Relaxed structures: CaTaIr

Films of CaTaIr with (101) faces were cut to different thicknesses. Each has the bulk's composition, and bare surfaces. Indices refer to the conventional cell of the ordered crystal (P4/nmm). The in-plane lattice was held at the bulk's, and all atoms relaxed.

The (101) surface of CaTaIr (P4/nmm), 3.7 Å film, relaxed in r2SCAN (VASP):
6
Lattice="8.3307 0 0 0 4.4824 0 0 0 16.211" pbc="T T F"
Ir 5.912 0 6.713
Ca 3.837 2.241 6.986
Ta 7.104 2.241 7.149
Ta 5.897 0 9.062
Ca 0.834 0 9.225
Ir 7.089 2.241 9.498

The (101) surface of CaTaIr (P4/nmm), 3.7 Å film, relaxed in PBEsol (VASP):
6
Lattice="8.2456 0 0 0 4.4588 0 0 0 16.211" pbc="T T F"
Ir 5.813 0 6.72
Ca 3.795 2.229 7.016
Ta 7.008 2.229 7.135
Ta 5.861 0 9.076
Ca 0.829 0 9.195
Ir 7.055 2.229 9.491

The (101) surface of CaTaIr (P4/nmm), 7.5 Å film, relaxed in r2SCAN (VASP):
12
Lattice="8.3307 0 0 0 4.4824 0 0 0 19.9582" pbc="T T F"
Ir 6.362 0 6.734
Ta 7.321 2.241 7.382
Ca 4.011 2.241 7.512
Ca 0.943 0 8.579
Ta 5.987 0 9.117
Ir 6.963 2.241 9.873
Ir 3.599 0 10.085
Ta 4.574 2.241 10.841
Ca 1.288 2.241 11.379
Ca 6.55 0 12.447
Ta 3.24 0 12.576
Ir 4.2 2.241 13.224

The (101) surface of CaTaIr (P4/nmm), 7.5 Å film, relaxed in PBEsol (VASP):
12
Lattice="8.2456 0 0 0 4.4588 0 0 0 19.9582" pbc="T T F"
Ir 6.291 0 6.745
Ta 7.254 2.229 7.388
Ca 3.989 2.229 7.529
Ca 0.933 0 8.582
Ta 5.927 0 9.122
Ir 6.902 2.229 9.874
Ir 3.552 0 10.084
Ta 4.527 2.229 10.836
Ca 1.275 2.229 11.377
Ca 6.465 0 12.429
Ta 3.2 0 12.57
Ir 4.162 2.229 13.213

The (101) surface of CaTaIr (P4/nmm), 11.2 Å film, relaxed in r2SCAN (VASP):
18
Lattice="8.3307 0 0 0 4.4824 0 0 0 23.7053" pbc="T T F"
Ir 6.139 0 6.632
Ta 7.173 2.241 7.234
Ca 3.88 2.241 7.51
Ca 0.834 0 8.639
Ta 5.857 0 9.029
Ir 6.902 2.241 9.715
Ir 3.583 0 10.222
Ta 4.627 2.241 10.9
Ca 1.289 2.241 11.462
Ca 6.833 0 12.243
Ta 3.494 0 12.806
Ir 4.539 2.241 13.483
Ir 1.219 0 13.99
Ta 2.264 2.241 14.677
Ca 7.288 2.241 15.066
Ca 4.242 0 16.195
Ta 0.948 0 16.471
Ir 1.982 2.241 17.073

The (101) surface of CaTaIr (P4/nmm), 11.2 Å film, relaxed in PBEsol (VASP):
18
Lattice="8.2456 0 0 0 4.4588 0 0 0 23.7053" pbc="T T F"
Ir 6.096 0 6.664
Ta 7.128 2.229 7.26
Ca 3.883 2.229 7.555
Ca 0.844 0 8.65
Ta 5.822 0 9.055
Ir 6.859 2.229 9.738
Ir 3.552 0 10.23
Ta 4.592 2.229 10.911
Ca 1.284 2.229 11.46
Ca 6.754 0 12.245
Ta 3.447 0 12.795
Ir 4.487 2.229 13.476
Ir 1.18 0 13.968
Ta 2.216 2.229 14.65
Ca 7.195 2.229 15.056
Ca 4.155 0 16.15
Ta 0.911 0 16.445
Ir 1.942 2.229 17.041

The (101) surface of CaTaIr (P4/nmm), 15.0 Å film, relaxed in r2SCAN (VASP):
24
Lattice="8.3307 0 0 0 4.4824 0 0 0 27.4525" pbc="T T F"
Ir 6.218 0 6.646
Ta 7.237 2.241 7.261
Ca 3.938 2.241 7.477
Ca 0.87 0 8.627
Ta 5.9 0 9.036
Ir 6.921 2.241 9.74
Ir 3.584 0 10.165
Ta 4.61 2.241 10.859
Ca 1.263 2.241 11.475
Ca 6.782 0 12.28
Ta 3.416 0 12.746
Ir 4.471 2.241 13.415
Ir 1.211 0 14.038
Ta 2.266 2.241 14.707
Ca 7.231 2.241 15.172
Ca 4.418 0 15.978
Ta 1.072 0 16.593
Ir 2.098 2.241 17.287
Ir 7.091 0 17.712
Ta 8.113 2.241 18.416
Ca 4.811 2.241 18.825
Ca 1.744 0 19.975
Ta 6.776 0 20.191
Ir 7.795 2.241 20.807

The (101) surface of CaTaIr (P4/nmm), 15.0 Å film, relaxed in PBEsol (VASP):
24
Lattice="8.2456 0 0 0 4.4588 0 0 0 27.4525" pbc="T T F"
Ir 6.162 0 6.684
Ta 7.182 2.229 7.291
Ca 3.931 2.229 7.532
Ca 0.875 0 8.658
Ta 5.858 0 9.069
Ir 6.877 2.229 9.768
Ir 3.553 0 10.188
Ta 4.577 2.229 10.879
Ca 1.268 2.229 11.494
Ca 6.715 0 12.287
Ta 3.386 0 12.752
Ir 4.436 2.229 13.421
Ir 1.188 0 14.032
Ta 2.238 2.229 14.701
Ca 7.155 2.229 15.166
Ca 4.356 0 15.959
Ta 1.047 0 16.574
Ir 2.071 2.229 17.264
Ir 6.992 0 17.685
Ta 8.011 2.229 18.384
Ca 4.748 2.229 18.794
Ca 1.693 0 19.921
Ta 6.687 0 20.162
Ir 7.707 2.229 20.769
